NiRu4Al5 (P3m1)

NiRu4Al5 was modelled from NiAg4Al5 (P3m1; itself made from Ag by substitution) by replacing Ag by Ru.

Method
The geometry is from r2SCAN (VASP, 500 eV cutoff) under symmetry constraints. Values from the machine-learned potential PET-OMat-S follow a separate relaxation.

Computing times, on virtual CPUs of a shared Intel Xeon server
Method | k-points | One run
r2SCAN (VASP) | 14×14×2 | not given
r2SCAN (GPAW) | 14×14×2 | 2.8 min on 8 CPUs
mBEEF (VASP) | 14×14×2 | not given
PET-OMat-S | n/a | under 1 s on 1 CPU
One run is the wall time to compute the 10-atom cell from scratch, at fixed geometry with those k-points, plus any analysis of its bands, orbitals and charges, which differs between methods.

The properties listed below are for a state with no moment on Ni. The density of states is a broadened average over interpolated bands, and can be 20% or more from the value at the Fermi level itself.

Structure
The crystal is trigonal (P3m1). Its primitive cell in JSON:
{"lattice_angstrom": [[-1.3912, 2.4096, 0.0], [-1.3912, -2.4096, 0.0], [0.0, 0.0, 20.5849]], "species": ["Al", "Al", "Al", "Al", "Al", "Ni", "Ru", "Ru", "Ru", "Ru"], "fractional": [[0.6667, 0.3333, 0.2436], [0.0, 0.0, 0.3559], [0.6667, 0.3333, 0.4669], [0.6667, 0.3333, 0.6469], [0.0, 0.0, 0.9461], [0.0, 0.0, 0.556], [0.6667, 0.3333, 0.0459], [0.0, 0.0, 0.1465], [0.0, 0.0, 0.7459], [0.6667, 0.3333, 0.8463]]}

Properties
Method | Formation energy (eV/atom) | Volume per atom (Å³) | Bulk modulus (GPa) | Density of states at E_F (states/eV per atom)
r2SCAN | −0.241 | 13.80 | n/a | 0.60
PET-OMat-S | −0.209 | 14.13 | 151 | n/a

It has no band gap in r2SCAN, and the states at the Fermi level are mainly Ru d. RPA@r2SCAN in the program VASP has no result, as it didn't converge within the allowed steps.

Stability
At 0 K, PET-OMat-S finds no imaginary vibration in a supercell of 40 atoms.